Relaxed structures: CaMg4Ir

One point defect at a time was put into CaMg4Ir: Ir-on-Mg antisite (site 1 of 3); Ir vacancy; Ca-on-Ir antisite. The perfect cell has 24 atoms. Its lattice was held, and the atoms relaxed.

A neutral Ir-on-Mg antisite (site 1 of 3) in CaMg4Ir (Pmma), 24-atom cell, relaxed in r2SCAN:
{"group": "C2/m", "cell": {"a": 15.002, "b": 8.485, "c": 8.705, "beta": 90.0}, "sites": [["Ca", "4i", 0.2042, 0.5, 0.251], ["Ca", "4i", 0.207, 0, 0.2408], ["Ir", "2a", 0, 0, 0], ["Ir", "4i", 0.0947, 0.5, 0.7534], ["Ir", "4i", 0.0975, 0, 0.7473], ["Mg", "2b", 0, 0.5, 0], ["Mg", "2c", 0, 0, 0.5], ["Mg", "2d", 0, 0.5, 0.5], ["Mg", "8j", 0.0213, 0.2374, 0.231], ["Mg", "8j", 0.1449, 0.2411, 0.9337], ["Mg", "8j", 0.1471, 0.2503, 0.5786]]}

A neutral Ir-on-Mg antisite (site 1 of 3) in CaMg4Ir (Pmma), 24-atom cell, relaxed in PBEsol:
{"group": "C2/m", "cell": {"a": 14.882, "b": 8.445, "c": 8.683, "beta": 90.0}, "sites": [["Ca", "4i", 0.2047, 0.5, 0.2503], ["Ca", "4i", 0.2068, 0, 0.2394], ["Ir", "2a", 0, 0, 0], ["Ir", "4i", 0.0959, 0.5, 0.7535], ["Ir", "4i", 0.0982, 0, 0.7482], ["Mg", "2b", 0, 0.5, 0], ["Mg", "2c", 0, 0, 0.5], ["Mg", "2d", 0, 0.5, 0.5], ["Mg", "8j", 0.0218, 0.238, 0.2319], ["Mg", "8j", 0.1459, 0.2414, 0.9347], ["Mg", "8j", 0.1487, 0.2504, 0.577]]}

A neutral Ir vacancy in CaMg4Ir (Pmma), 24-atom cell, relaxed in r2SCAN:
23
Lattice="0 8.4853 0 0 -4.2426 -7.5009 -8.7054 0 0" pbc="T T T"
Mg -4.333 4.243 -7.491
Mg -0.02 4.243 -7.491
Mg -6.529 -2.216 -7.154
Mg -6.529 2.216 -7.154
Ir -2.176 0 -6.032
Ir -2.176 4.243 -6.03
Mg -3.725 -2.131 -5.268
Mg -0.627 -2.131 -5.268
Mg -3.725 2.131 -5.268
Mg -0.627 2.131 -5.268
Ca -6.529 0 -4.453
Ca -6.529 4.243 -4.378
Ca -2.176 0 -3.112
Ca -2.176 4.243 -3.082
Mg -8.147 1.996 -2.256
Mg -4.911 1.996 -2.256
Mg -8.147 6.49 -2.256
Mg -4.911 6.49 -2.256
Ir -6.529 0 -1.469
Mg -2.176 2.142 -0.285
Mg -2.176 6.343 -0.285
Mg -8.669 4.243 -0.011
Mg -4.389 4.243 -0.011

A neutral Ir vacancy in CaMg4Ir (Pmma), 24-atom cell, relaxed in PBEsol:
23
Lattice="0 8.4451 0 0 -4.2226 -7.4408 -8.6827 0 0" pbc="T T T"
Mg -4.323 4.223 -7.432
Mg -0.019 4.223 -7.432
Mg -6.512 -2.203 -7.082
Mg -6.512 2.203 -7.082
Ir -2.171 0 -5.978
Ir -2.171 4.223 -5.969
Mg -3.723 -2.12 -5.21
Mg -0.618 -2.12 -5.21
Mg -3.723 2.12 -5.21
Mg -0.618 2.12 -5.21
Ca -6.512 0 -4.411
Ca -6.512 4.223 -4.344
Ca -2.171 0 -3.093
Ca -2.171 4.223 -3.061
Mg -8.129 1.995 -2.253
Mg -4.895 1.995 -2.253
Mg -8.129 6.45 -2.253
Mg -4.895 6.45 -2.253
Ir -6.512 0 -1.467
Mg -2.171 2.13 -0.294
Mg -2.171 6.315 -0.294
Mg -8.64 4.223 -0.016
Mg -4.384 4.223 -0.016

A neutral Ca-on-Ir antisite in CaMg4Ir (Pmma), 24-atom cell, relaxed in r2SCAN:
24
Lattice="0 8.4853 0 0 -4.2426 -7.5009 -8.7054 0 0" pbc="T T T"
Mg -4.287 0 -7.358
Mg -0.065 0 -7.358
Mg -4.313 4.243 -7.423
Mg -0.04 4.243 -7.423
Mg -6.529 -2.112 -7.231
Mg -6.529 2.112 -7.231
Ir -2.176 4.243 -5.958
Ir -2.176 0 -5.879
Mg -3.726 -2.156 -5.184
Mg -0.626 -2.156 -5.184
Mg -3.726 2.156 -5.184
Mg -0.626 2.156 -5.184
Ca -6.529 4.243 -4.99
Ca -6.529 0 -4.507
Ca -2.176 0 -3.056
Ca -2.176 4.243 -2.991
Mg -8.282 1.751 -2.275
Mg -4.776 1.751 -2.275
Mg -8.282 6.734 -2.275
Mg -4.776 6.734 -2.275
Ca -6.529 4.243 -2.012
Ir -6.529 0 -1.36
Mg -2.176 2.131 -0.2
Mg -2.176 6.354 -0.2

A neutral Ca-on-Ir antisite in CaMg4Ir (Pmma), 24-atom cell, relaxed in PBEsol:
24
Lattice="0 8.4451 0 0 -4.2226 -7.4408 -8.6827 0 0" pbc="T T T"
Mg -4.307 4.223 -7.364
Mg -0.034 4.223 -7.364
Mg -4.282 0 -7.306
Mg -0.059 0 -7.306
Mg -6.512 -2.101 -7.159
Mg -6.512 2.101 -7.159
Ir -2.171 4.223 -5.904
Ir -2.171 0 -5.828
Mg -3.723 -2.145 -5.132
Mg -0.618 -2.145 -5.132
Mg -3.723 2.145 -5.132
Mg -0.618 2.145 -5.132
Ca -6.512 4.223 -4.941
Ca -6.512 0 -4.456
Ca -2.171 0 -3.034
Ca -2.171 4.223 -2.975
Mg -8.267 1.759 -2.27
Mg -4.757 1.759 -2.27
Mg -8.267 6.686 -2.27
Mg -4.757 6.686 -2.27
Ca -6.512 4.223 -1.972
Ir -6.512 0 -1.367
Mg -2.171 2.121 -0.213
Mg -2.171 6.324 -0.213
